Relaxed structures: AgNCO

The amount of Gd in AgNCO was varied, by putting it in place of one Ag atom in cells of 48 and 24 atoms. In each cell the atoms and the lattice relaxed.

Gd substituting for Ag in AgNCO (R-3), 8.33% Gd, spin-polarized, relaxed in PBEsol:
48
Lattice="7.3791 -4.4869 4.0903 -7.8495 -5.334 4.1164 -0.458 -9.1949 -3.3484" pbc="T T T"
N -1.278 -5.788 -0.997
N 2.631 -10.065 -0.713
N 1.744 -7.127 -0.646
N -2.698 -12.014 -0.535
N 0.346 -12.862 0.102
N -3.568 -8.78 0.105
O -1.287 -5.326 0.134
O 3.071 -10.243 0.425
Ag -0.342 -2.773 0.397
Gd -5.096 -13.705 0.494
O -3.116 -12.53 0.515
C 1.326 -7.254 0.453
Ag 4.91 -11.961 0.797
C 0.365 -12.433 1.208
C -3.196 -8.939 1.223
O -3.838 -4.908 1.668
C -1.832 -2.351 1.811
Ag -0.082 -6.713 1.924
N 3.844 -4.201 1.858
C 6.096 -10.736 2.001
O 4.39 -7.422 2.037
Ag 2.037 -8.461 2.056
C -5.621 -15.234 2.295
O -5.67 -12.291 2.324
O 0.795 -4.109 2.314
Ag 1.584 -11.284 2.467
O -1.725 -14.758 2.556
Ag -1 -12.306 2.81
Ag -2.847 -10.228 2.798
C -7.046 -8.337 2.793
Ag -3.013 -7.344 2.785
C 4.404 -4.137 2.904
C 1.003 -16.566 3.097
O 3.405 -13.056 3.053
C 2.469 -9.807 3.64
C -1.215 -6.431 3.649
Ag -5.453 -7.394 3.891
C -2.519 -11.777 4.168
Ag -0.489 -16.074 4.446
O 2.448 -6.501 4.439
Ag 4.873 -5.528 4.41
O 0.272 -13.67 4.622
N 2.992 -9.578 4.676
N -1.162 -6 4.757
O -4.558 -9.601 4.896
N -2.985 -12.272 5.141
N 1.942 -6.918 5.455
N 0.257 -13.253 5.78

Gd substituting for Ag in AgNCO (R-3), 8.33% Gd, spin-polarized, relaxed in r2SCAN:
48
Lattice="7.3863 -4.4471 3.9626 -7.8819 -5.1911 4.1373 -0.3678 -9.1341 -3.4303" pbc="T T T"
C -2.149 -11.404 -1.561
N -1.301 -5.748 -1.04
N 2.536 -9.959 -0.794
N 1.91 -6.97 -0.76
N -2.551 -11.841 -0.554
N 0.449 -12.725 -0.023
N -3.464 -8.694 -0.032
O -1.327 -5.298 0.1
O 3.02 -10.161 0.327
C 1.47 -7.088 0.319
Gd -4.994 -13.518 0.446
Ag -0.35 -2.775 0.374
O -3 -12.342 0.499
Ag 4.891 -11.836 0.556
C 0.413 -12.322 1.082
C -3.063 -8.859 1.062
O -3.722 -4.649 1.698
N 3.772 -4.237 1.662
C 6.098 -10.633 1.832
Ag 0.064 -6.546 1.83
Ag 2.163 -8.339 1.976
O 4.51 -7.391 2.052
O -5.499 -12.007 2.235
C -5.782 -14.96 2.263
O 0.865 -4.013 2.258
O -1.821 -14.62 2.389
Ag 1.644 -11.212 2.428
Ag -0.999 -12.2 2.699
C -7.161 -8.231 2.726
Ag -3.02 -7.193 2.715
C 4.326 -4.099 2.691
O 3.484 -12.941 2.789
Ag -2.851 -10.092 2.752
C 1.035 -16.392 2.916
C 2.548 -9.721 3.624
C -1.07 -6.339 3.595
Ag -5.428 -7.275 3.795
C -2.476 -11.661 4.158
Ag 4.829 -5.499 4.249
Ag -0.485 -15.847 4.281
O 2.386 -6.411 4.335
O 0.407 -13.501 4.43
N 3.088 -9.412 4.618
O -4.664 -9.566 4.722
N -1.18 -5.912 4.687
N -2.912 -12.127 5.147
N 1.879 -6.816 5.358
N 0.275 -13.095 5.592
